Relaxed structures: RbMg4Bi3

In RbMg4Bi3, one Rb atom in 4 was replaced by Na, Cs or Ba. All runs used one cell of 32 atoms, in which the atoms and the lattice relaxed.

RbMg4Bi3 (P4/mmm), relaxed in r2SCAN:
{"group": "P4/mmm", "cell": {"a": 4.809, "c": 11.384}, "sites": [["Bi", "1b", 0, 0, 0.5], ["Bi", "2h", 0.5, 0.5, 0.194], ["Mg", "4i", 0, 0.5, 0.3361], ["Rb", "1a", 0, 0, 0]]}

RbMg4Bi3 (P4/mmm), relaxed in PBEsol:
{"group": "P4/mmm", "cell": {"a": 4.792, "c": 11.156}, "sites": [["Bi", "1b", 0, 0, 0.5], ["Bi", "2h", 0.5, 0.5, 0.1861], ["Mg", "4i", 0, 0.5, 0.3333], ["Rb", "1a", 0, 0, 0]]}

RbMg4Bi3 (P4/mmm), relaxed in r2SCAN+D3(BJ)-ATM:
{"group": "P4/mmm", "cell": {"a": 4.779, "c": 11.259}, "sites": [["Bi", "1b", 0, 0, 0.5], ["Bi", "2h", 0.5, 0.5, 0.1909], ["Mg", "4i", 0, 0.5, 0.335], ["Rb", "1a", 0, 0, 0]]}

Na substituting for Rb in RbMg4Bi3 (P4/mmm), 1 in 4, relaxed in r2SCAN:
{"group": "I4/mmm", "cell": {"a": 9.593, "c": 22.574}, "sites": [["Bi", "4d", 0, 0.5, 0.25], ["Bi", "4e", 0, 0, 0.2517], ["Bi", "16m", 0.2477, 0.2477, 0.0951], ["Mg", "16n", 0, 0.2488, 0.1681], ["Mg", "16n", 0, 0.2515, 0.3337], ["Na", "2a", 0, 0, 0], ["Rb", "2b", 0, 0, 0.5], ["Rb", "4c", 0, 0.5, 0]]}

Na substituting for Rb in RbMg4Bi3 (P4/mmm), 1 in 4, relaxed in PBEsol:
{"group": "I4/mmm", "cell": {"a": 9.557, "c": 22.134}, "sites": [["Bi", "4d", 0, 0.5, 0.25], ["Bi", "4e", 0, 0, 0.2522], ["Bi", "16m", 0.2471, 0.2471, 0.0911], ["Mg", "16n", 0, 0.2485, 0.167], ["Mg", "16n", 0, 0.2519, 0.3354], ["Na", "2a", 0, 0, 0], ["Rb", "2b", 0, 0, 0.5], ["Rb", "4c", 0, 0.5, 0]]}

Na substituting for Rb in RbMg4Bi3 (P4/mmm), 1 in 4, relaxed in r2SCAN+D3(BJ)-ATM:
{"group": "I4/mmm", "cell": {"a": 9.532, "c": 22.333}, "sites": [["Bi", "4d", 0, 0.5, 0.25], ["Bi", "4e", 0, 0, 0.2519], ["Bi", "16m", 0.2474, 0.2474, 0.0936], ["Mg", "16n", 0, 0.2487, 0.1677], ["Mg", "16n", 0, 0.2516, 0.3344], ["Na", "2a", 0, 0, 0], ["Rb", "2b", 0, 0, 0.5], ["Rb", "4c", 0, 0.5, 0]]}

Na substituting for Rb in RbMg4Bi3 (P4/mmm), 1 in 4, relaxed in HSE06:
{"group": "I4/mmm", "cell": {"a": 9.561, "c": 22.695}, "sites": [["Bi", "4d", 0, 0.5, 0.25], ["Bi", "4e", 0, 0, 0.2521], ["Bi", "16m", 0.2471, 0.2471, 0.0947], ["Mg", "16n", 0, 0.2486, 0.1684], ["Mg", "16n", 0, 0.2517, 0.3341], ["Na", "2a", 0, 0, 0], ["Rb", "2b", 0, 0, 0.5], ["Rb", "4c", 0, 0.5, 0]]}

Cs substituting for Rb in RbMg4Bi3 (P4/mmm), 1 in 4, relaxed in r2SCAN:
{"group": "I4/mmm", "cell": {"a": 9.632, "c": 22.887}, "sites": [["Bi", "4d", 0, 0.5, 0.25], ["Bi", "4e", 0, 0, 0.249], ["Bi", "16m", 0.2488, 0.2488, 0.4019], ["Cs", "2a", 0, 0, 0], ["Mg", "16n", 0, 0.2492, 0.3309], ["Mg", "16n", 0, 0.2506, 0.168], ["Rb", "2b", 0, 0, 0.5], ["Rb", "4c", 0, 0.5, 0]]}

Cs substituting for Rb in RbMg4Bi3 (P4/mmm), 1 in 4, relaxed in PBEsol:
{"group": "I4/mmm", "cell": {"a": 9.596, "c": 22.402}, "sites": [["Bi", "4d", 0, 0.5, 0.25], ["Bi", "4e", 0, 0, 0.2489], ["Bi", "16m", 0.2487, 0.2487, 0.4061], ["Cs", "2a", 0, 0, 0], ["Mg", "16n", 0, 0.249, 0.3324], ["Mg", "16n", 0, 0.2507, 0.1664], ["Rb", "2b", 0, 0, 0.5], ["Rb", "4c", 0, 0.5, 0]]}

Cs substituting for Rb in RbMg4Bi3 (P4/mmm), 1 in 4, relaxed in r2SCAN+D3(BJ)-ATM:
{"group": "I4/mmm", "cell": {"a": 9.574, "c": 22.631}, "sites": [["Bi", "4d", 0, 0.5, 0.25], ["Bi", "4e", 0, 0, 0.2489], ["Bi", "16m", 0.2486, 0.2486, 0.4034], ["Cs", "2a", 0, 0, 0], ["Mg", "16n", 0, 0.249, 0.3314], ["Mg", "16n", 0, 0.2508, 0.1674], ["Rb", "2b", 0, 0, 0.5], ["Rb", "4c", 0, 0.5, 0]]}

Cs substituting for Rb in RbMg4Bi3 (P4/mmm), 1 in 4, relaxed in HSE06:
{"group": "I4/mmm", "cell": {"a": 9.602, "c": 23.045}, "sites": [["Bi", "4d", 0, 0.5, 0.25], ["Bi", "4e", 0, 0, 0.2489], ["Bi", "16m", 0.2486, 0.2486, 0.402], ["Cs", "2a", 0, 0, 0], ["Mg", "16n", 0, 0.2491, 0.3307], ["Mg", "16n", 0, 0.2507, 0.168], ["Rb", "2b", 0, 0, 0.5], ["Rb", "4c", 0, 0.5, 0]]}

Ba substituting for Rb in RbMg4Bi3 (P4/mmm), 1 in 4, relaxed in r2SCAN:
{"group": "I4/mmm", "cell": {"a": 9.581, "c": 22.48}, "sites": [["Ba", "2a", 0, 0, 0], ["Bi", "4d", 0, 0.5, 0.25], ["Bi", "4e", 0, 0, 0.2555], ["Bi", "16m", 0.2446, 0.2446, 0.0937], ["Mg", "16n", 0, 0.2472, 0.1696], ["Mg", "16n", 0, 0.2546, 0.3363], ["Rb", "2b", 0, 0, 0.5], ["Rb", "4c", 0, 0.5, 0]]}

Ba substituting for Rb in RbMg4Bi3 (P4/mmm), 1 in 4, relaxed in PBEsol:
{"group": "I4/mmm", "cell": {"a": 9.549, "c": 22.051}, "sites": [["Ba", "2a", 0, 0, 0], ["Bi", "4d", 0, 0.5, 0.25], ["Bi", "4e", 0, 0, 0.2565], ["Bi", "16m", 0.2438, 0.2438, 0.0899], ["Mg", "16n", 0, 0.2466, 0.1689], ["Mg", "16n", 0, 0.2554, 0.3379], ["Rb", "2b", 0, 0, 0.5], ["Rb", "4c", 0, 0.5, 0]]}

Ba substituting for Rb in RbMg4Bi3 (P4/mmm), 1 in 4, relaxed in r2SCAN+D3(BJ)-ATM:
{"group": "I4/mmm", "cell": {"a": 9.521, "c": 22.304}, "sites": [["Ba", "2a", 0, 0, 0], ["Bi", "4d", 0, 0.5, 0.25], ["Bi", "4e", 0, 0, 0.2554], ["Bi", "16m", 0.2448, 0.2448, 0.0926], ["Mg", "16n", 0, 0.2472, 0.1692], ["Mg", "16n", 0, 0.2545, 0.3366], ["Rb", "2b", 0, 0, 0.5], ["Rb", "4c", 0, 0.5, 0]]}

Ba substituting for Rb in RbMg4Bi3 (P4/mmm), 1 in 4, relaxed in HSE06:
{"group": "I4/mmm", "cell": {"a": 9.541, "c": 22.533}, "sites": [["Ba", "2a", 0, 0, 0], ["Bi", "4d", 0, 0.5, 0.25], ["Bi", "4e", 0, 0, 0.2557], ["Bi", "16m", 0.2446, 0.2446, 0.0927], ["Mg", "16n", 0, 0.2461, 0.1689], ["Mg", "16n", 0, 0.2542, 0.3369], ["Rb", "2b", 0, 0, 0.5], ["Rb", "4c", 0, 0.5, 0]]}
